TlInMo2O8 (P-3m1)

This crystal was built from RbInMo2O8 (P-3m1) by replacing Rb by Tl.

Structure relaxed by HSE06 in our DFT code. Also run on that structure: rev-vdW-DF2+U (VASP; U = 3.5 eV on Mo d). Relaxed separately: r2SCAN (our DFT code).

Computing times, on virtual CPUs of a shared AMD EPYC server
Method | k-points | One run
HSE06 (our DFT code) | 5×5×3 | 43 s on 2 CPUs
r2SCAN (our DFT code) | 5×5×3 | 21 s on 1 CPU
rev-vdW-DF2+U (VASP) | 5×5×3 | not given
r2SCAN (our DFT code, second run) | 5×5×3 | 25 s on 1 CPU
TASK (VASP) | 5×5×3 | not given
DD-RSH-CAM (our DFT code) | 3×3×2 | 65 s on 1 CPU
HSE06+BSE (VASP) | 4×4×3 | not given
One run is the wall time to compute the 12-atom cell from scratch, at fixed geometry with those k-points, plus any analysis of its bands, orbitals and charges, which differs between methods. One run of DD-RSH-CAM (our DFT code) leaves out the run for its permittivity. The time of a method with +BSE in its name includes its semilocal bands and screening, but not the run whose gap it borrows.

Spin-orbit coupling is left out of the properties listed below, though the crystal holds Tl.

data_TlInMo2O8
_symmetry_space_group_name_H-M 'P-3m1'
_symmetry_Int_Tables_number 164
_cell_length_a 5.858
_cell_length_b 5.858
_cell_length_c 7.698
_cell_angle_alpha 90
_cell_angle_beta 90
_cell_angle_gamma 120
loop_
_atom_site_label
_atom_site_fract_x
_atom_site_fract_y
_atom_site_fract_z
O1 0.3333 0.6667 0.0395
O2 0.1678 0.3355 0.3326
Tl1 0 0 0
Mo1 0.3333 0.6667 0.2609
In1 0 0 0.5

Band gap (eV): HSE06 gives 5.74, r2SCAN gives 4.38, rev-vdW-DF2+U gives 4.39
Formation energy (eV/atom): HSE06 gives −1.798, r2SCAN gives −1.949
Volume per atom (Å³): HSE06 gives 19.06, r2SCAN gives 18.44
Harmonic-mean hole mass (m_e): r2SCAN gives 1.98
Highest TO phonon at Γ (cm⁻¹): HSE06 gives 1009, r2SCAN gives 981

In HSE06 the gap is indirect. The hybrid DD-RSH-CAM in our DFT code disagrees on the band gap, giving 7.43 eV. TASK in the program GPAW has no result, as it didn't converge within the allowed steps. mBJ in the program VASP has no result, as it failed a test of convergence. Excitons were added by the Bethe-Salpeter equation (HSE06+BSE, in VASP), on PBEsol bands moved rigidly to the gap of HSE06. In tests, such excitons' binding energies lay up to 35% above those of published calculations. The ions are held still. In a polar crystal their screening weakens the real binding, at times severalfold if it is well under 1 eV. The equation's k-mesh and limited bands can put its refractive index 5% off, or 10% near the absorption edge. HSE06's gap is often 1 to 3 eV too narrow in a wide-gap crystal, and about 1 eV in a thin film, which puts the excitons too low by as much, and an index up to 15% too high. In HSE06+BSE, the lowest direct exciton's binding energy is 2.18 eV, the lowest bright exciton's energy is 4.12 eV and the mean refractive index at 589 nm is 1.93. The binding energy counts from the smallest direct gap, and that exciton is dark or weak.

At 0 K, HSE06 finds no imaginary vibration at the zone centre, though PBEsol in our DFT code finds a vibration that is very soft or unstable.